Relaxed structures: Mg2Zn3O5

In Mg2Zn3O5, every Mg atom was replaced by Ca or Cd. Each began in the structure of Mg2Zn3O5, and the atoms and the lattice relaxed within its symmetry.

Cd2Zn3O5 (R3m), relaxed in PBEsol (VASP):
{"group": "R3m", "cell": {"a": 3.331, "c": 42.054}, "sites": [["Cd", "3a", 0, 0, 0.6029], ["Cd", "3a", 0, 0, 0.8002], ["O", "3a", 0, 0, 0.0495], ["O", "3a", 0, 0, 0.2462], ["O", "3a", 0, 0, 0.4435], ["O", "3a", 0, 0, 0.655], ["O", "3a", 0, 0, 0.8523], ["Zn", "3a", 0, 0, 0.0029], ["Zn", "3a", 0, 0, 0.2001], ["Zn", "3a", 0, 0, 0.3974]]}

Cd2Zn3O5 (R3m), held on the lattice of Mg2Zn3O5, relaxed in PBEsol (VASP):
{"group": "R3m", "cell": {"a": 3.232, "c": 39.311}, "sites": [["Cd", "3a", 0, 0, 0.1999], ["Cd", "3a", 0, 0, 0.3968], ["O", "3a", 0, 0, 0.1464], ["O", "3a", 0, 0, 0.3433], ["O", "3a", 0, 0, 0.5567], ["O", "3a", 0, 0, 0.7536], ["O", "3a", 0, 0, 0.9497], ["Zn", "3a", 0, 0, 0.6043], ["Zn", "3a", 0, 0, 0.8012], ["Zn", "3a", 0, 0, 0.998]]}
